Crystal record: MgMn6Al2GaAs3 (P-6m2)

This crystal was derived from MgMn6Ga3As3 (P-6m2; itself made from MgMn6Sn6 by substitution) by replacing 66.7% of the Ga by Al in an ordered pattern.

VASP relaxed the cell in PBE, with PBE PAW potentials (Mg, Al, Mn_pv, Ga_d, As), a 500 eV cutoff, Gaussian smearing of 0.1 eV. That geometry also served for LAK (VASP). A copy was also relaxed with the machine-learned potential PET-OMat-S.

Computing times, on virtual CPUs of a shared server
Method | k-points | One run
PBE (VASP) | 7×7×4 | 3.5 min on 4 CPUs
LAK (VASP) | 7×7×4 | 17 min on 8 CPUs
PET-OMat-S | n/a | under 1 s on 1 CPU
One run is the wall time to compute the 13-atom cell from scratch, at fixed geometry with those k-points, plus any analysis of its bands, orbitals and charges, which differs between methods.

The formation energy's elemental references include antiferromagnetic fcc Mn. Bulk MgMn6Al2GaAs3 was computed with parallel spins. At its relaxed geometry under PBE, one antiparallel start ends about 80 meV per magnetic atom higher, and no other order was tried.

Property | Method and value
Formation energy (eV/atom) | PBE gives −0.193, PET-OMat-S gives −0.194
Spin moment per atom (μB) | PBE gives 0.96, LAK gives 1.14
Volume per atom (Å³) | PBE gives 14.44, PET-OMat-S gives 14.35
Bulk modulus (GPa) | PET-OMat-S gives 112

It has no band gap in PBE, and the states at the Fermi level are mainly Mn d.

At 0 K, PET-OMat-S finds no imaginary vibration in a supercell of 52 atoms.

data_MgMn6Al2GaAs3
_symmetry_space_group_name_H-M 'P-6m2'
_symmetry_Int_Tables_number 187
_cell_length_a 5.104
_cell_length_b 5.104
_cell_length_c 8.322
_cell_angle_alpha 90
_cell_angle_beta 90
_cell_angle_gamma 120
loop_
_atom_site_label
_atom_site_fract_x
_atom_site_fract_y
_atom_site_fract_z
Mg1 0 0 0
Mn1 0.5001 0.0002 0.2475
Al1 0.3333 0.6667 0
Al2 0.6667 0.3333 0.5
Ga1 0.3333 0.6667 0.5
As1 0 0 0.3243
As2 0.6667 0.3333 0